Relaxed structures: Si2N2O

In Si2N2O, one N atom in 12 was replaced by C, S or Se. All runs used one cell of 30 atoms, in which the atoms and the lattice relaxed.

C substituting for N in Si2N2O (Cmc21), 1 in 12, spin-polarized, relaxed in PBE (VASP):
30
Lattice="-4.4911 2.7769 -4.9428 4.4867 2.8023 -4.9243 -0.0257 -5.578 -4.9329" pbc="T T T"
O -0.057 -1.234 -11.195
Si -1.636 -0.843 -11.01
Si 1.525 -0.883 -10.948
N -2.028 -0.666 -9.336
N 1.921 -0.712 -9.261
O 4.443 -1.625 -8.814
O -0.006 1.142 -8.772
Si -2.937 -1.949 -8.594
Si 2.863 -1.96 -8.528
Si -1.602 0.831 -8.542
Si 1.59 0.836 -8.527
N -2.539 3.486 -6.851
C -2.541 -2.107 -6.831
N 2.518 -2.095 -6.834
N -1.962 0.712 -6.844
N 1.992 0.694 -6.838
N 2.5 3.477 -6.821
O 0.016 -1.125 -6.283
Si 1.613 -0.822 -6.061
Si -2.892 1.959 -6.084
Si 2.901 1.956 -6.059
Si -1.571 -0.791 -6.036
N -1.983 -0.677 -4.35
N 1.988 -0.671 -4.37
N -2.5 2.102 -4.403
N 2.499 2.103 -4.37
O -0.014 1.15 -3.826
Si -1.61 0.845 -3.588
Si 1.582 0.842 -3.599
O 0.007 -1.155 -1.364

S substituting for N in Si2N2O (Cmc21), 1 in 12, spin-polarized, relaxed in PBE (VASP):
30
Lattice="-4.6189 2.65 -5.0057 4.5697 2.8562 -4.8447 -0.217 -5.5365 -4.9421" pbc="T T T"
S 0.884 1.019 -11.538
O -0.323 -1.565 -11.063
Si -1.866 -0.968 -11.038
Si 1.205 -0.998 -10.854
N -2.26 -0.71 -9.35
N 1.766 -0.686 -9.243
Si -3.334 -1.946 -8.779
O -0.074 1.097 -8.676
Si 2.761 -1.921 -8.558
Si -1.683 0.758 -8.525
Si 1.555 0.878 -8.487
N -2.661 3.393 -6.877
N 2.52 -2.086 -6.839
N -2.036 0.623 -6.843
N 2.107 0.722 -6.837
N 2.523 3.525 -6.78
O 0.118 -0.943 -6.168
Si -1.522 -0.914 -6.063
Si -2.999 1.847 -6.115
Si 1.712 -0.763 -6.016
Si 2.978 1.991 -6.038
N -2.047 -0.719 -4.37
N -2.59 2.043 -4.422
N 2.512 2.119 -4.359
N 2.087 -0.613 -4.33
O -0.283 -4.398 -4.241
O -0.034 1.114 -3.803
Si -1.646 0.803 -3.627
Si 1.581 0.871 -3.57
O 0.021 -1.128 -1.35

Se substituting for N in Si2N2O (Cmc21), 1 in 12, spin-polarized, relaxed in PBE (VASP):
30
Lattice="-4.6285 2.6427 -5.0374 4.5745 2.882 -4.854 -0.2514 -5.5407 -4.9544" pbc="T T T"
Se 0.748 1.162 -11.509
O -0.365 -1.585 -11.1
Si -1.905 -0.975 -11.093
Si 1.158 -1 -10.871
N -2.294 -0.701 -9.406
N 1.737 -0.683 -9.264
Si -3.374 -1.94 -8.844
O -0.081 1.104 -8.685
Si 2.729 -1.923 -8.593
Si -1.695 0.758 -8.561
Si 1.555 0.889 -8.508
N 2.477 -2.094 -6.875
N -2.035 0.633 -6.876
N 2.119 0.727 -6.862
N -2.669 3.393 -6.918
N 2.516 3.543 -6.8
O 0.11 -0.912 -6.169
Si -1.532 -0.91 -6.084
Si -3.003 1.85 -6.148
Si 2.98 2.006 -6.062
Si 1.705 -0.754 -6.035
N -2.587 2.043 -4.453
N -2.044 -0.726 -4.376
N 2.507 2.125 -4.382
O -0.322 -4.428 -4.285
N 2.094 -0.605 -4.347
O -0.037 1.116 -3.805
Si -1.651 0.801 -3.638
Si 1.58 0.876 -3.583
O 0.025 -1.124 -1.354
